Relaxed structures: Sn2RuTaO6

In Sn2RuTaO6, every Ru atom was replaced by Sc, Co or Bi. Each began in the structure of Sn2RuTaO6, and the atoms and the lattice relaxed within its symmetry.

Sn2BiTaO6 (Fm-3m), unstable to distortion according to a learned potential, relaxed in PBEsol (VASP):
{"group": "Fm-3m", "cell": {"a": 8.48}, "sites": [["Bi", "4b", 0, 0, 0.5], ["O", "24e", 0, 0, 0.2324], ["Sn", "8c", 0.25, 0.25, 0.25], ["Ta", "4a", 0, 0, 0]]}
